Computed properties of ZrNi6Ge3Si3 (P-6m2)

ZrNi6Ge3Si3 was modelled from ZrCo6Ge3Si3 (P-6m2; itself made from ZrCo6Ge6 by substitution) by replacing Co by Ni.

VASP relaxed the cell in PBEsol, with PBE PAW potentials (Si, Ni, Ge_d, Zr_sv), a 500 eV cutoff, Gaussian smearing of 0.1 eV. A copy was also relaxed with the machine-learned potential PET-OMat-S, r2SCAN (our DFT code) and PBE (our DFT code).

Computing times, on virtual CPUs of a shared Intel Xeon (Granite Rapids) server
Method | k-points | One run
PBEsol (VASP) | 8×8×4 | not given
PBE (our DFT code) | 8×8×4 | 2 min on 2 CPUs
r2SCAN (our DFT code) | 8×8×4 | 2.1 min on 1 CPU
PET-OMat-S | n/a | under 1 s on 1 CPU
One run is the wall time to compute the 13-atom cell from scratch, at fixed geometry with those k-points, plus any analysis of its bands, orbitals and charges, which differs between methods.

A machine-learned potential finds that this structure, once disturbed, distorts and gains at least 7 meV per atom. The density of states is a broadened average over interpolated bands, and can be 20% or more from the value at the Fermi level itself. The properties listed below are for a state with no moment on Ni.

Formation energy (eV/atom): PBEsol gives −0.525, PET-OMat-S gives −0.418, r2SCAN gives −0.403, PBE gives −0.431
Volume per atom (Å³): PBEsol gives 12.61, PET-OMat-S gives 13.00, r2SCAN gives 12.73, PBE gives 13.10
Bulk modulus (GPa): PET-OMat-S gives 156
Density of states within 0.4 eV of E_F (states/eV per atom): PBEsol gives 0.59, r2SCAN gives 0.57, PBE gives 0.61

It has no band gap in PBEsol.

At 0 K, PET-OMat-S finds it unstable, with imaginary vibration at the zone centre (down to 88i cm⁻¹).

{"space_group": "P-6m2 (No. 187)", "abc_angstrom": [4.967, 4.967, 7.67], "angles": [90, 90, 120], "sites": [["Si", "1f", 0.6667, 0.3333, 0.5], ["Si", "2g", 0, 0, 0.3437], ["Ni", "6n", 0.5013, 0.0025, 0.2552], ["Ge", "1c", 0.3333, 0.6667, 0], ["Ge", "1e", 0.6667, 0.3333, 0], ["Ge", "1d", 0.3333, 0.6667, 0.5], ["Zr", "1a", 0, 0, 0]]}